Orthorhombic Mg2LaCd3 from first principles

Mg2LaCd3 was built from MgLa2 (C2/m) by replacing 75% of the La by Cd in an ordered pattern.

How was it computed?
Structure relaxed by r2SCAN in the program VASP. Relaxed separately: PBEsol (VASP), the machine-learned potential PET-OMat-S and TM (VASP).

Computing times, on virtual CPUs of a shared Intel Xeon server
Method | k-points | One run
r2SCAN (VASP) | 6×7×7 | 4.1 min on 2 CPUs
PBEsol (VASP) | 6×7×7 | 2.6 min on 1 CPU
SCAN (VASP) | 6×7×7 | 11 min on 1 CPU
TM (VASP) | 6×7×7 | 12 min on 8 CPUs
PET-OMat-S | n/a | under 1 s on 1 CPU
One run is the wall time to compute the 6-atom cell from scratch, at fixed geometry with those k-points, plus any analysis of its bands, orbitals and charges, which differs between methods.

TM is Tao and Mo's meta-GGA, which comes from an expansion of the density matrix. The density of states is a broadened average over interpolated bands, and can be 20% or more from the value at the Fermi level itself.

What does the calculation predict?
Property | Method and value
Formation energy (eV/atom) | r2SCAN gives −0.175, PBEsol gives −0.165, PET-OMat-S gives −0.182, TM gives −0.131
Volume per atom (Å³) | r2SCAN gives 24.72, PBEsol gives 23.83, PET-OMat-S gives 25.31, TM gives 23.82
Bulk modulus (GPa) | PET-OMat-S gives 40
Density of states within 0.4 eV of E_F (states/eV per atom) | r2SCAN gives 0.55, PBEsol gives 0.55, TM gives 0.54

It has no band gap in r2SCAN, and the states at the Fermi level are mainly La d and Cd p.

What is known of its stability?
At 0 K, PET-OMat-S finds a vibration that is very soft or unstable.

Where are the atoms?
The crystal is orthorhombic (Amm2). Its primitive cell in POSCAR format:
Mg2LaCd3
1.0
-1.0198 3.4797 3.3269
-1.0063 -3.4335 3.2827
6.4375 1.7167 0.1778
Mg Cd La
2 3 1
Direct
0 0.5115 0.023
0.5 0.0151 0.0302
0.5 0.6457 0.2915
0 0.159 0.3179
0 0.8438 0.6876
0.5 0.3249 0.6498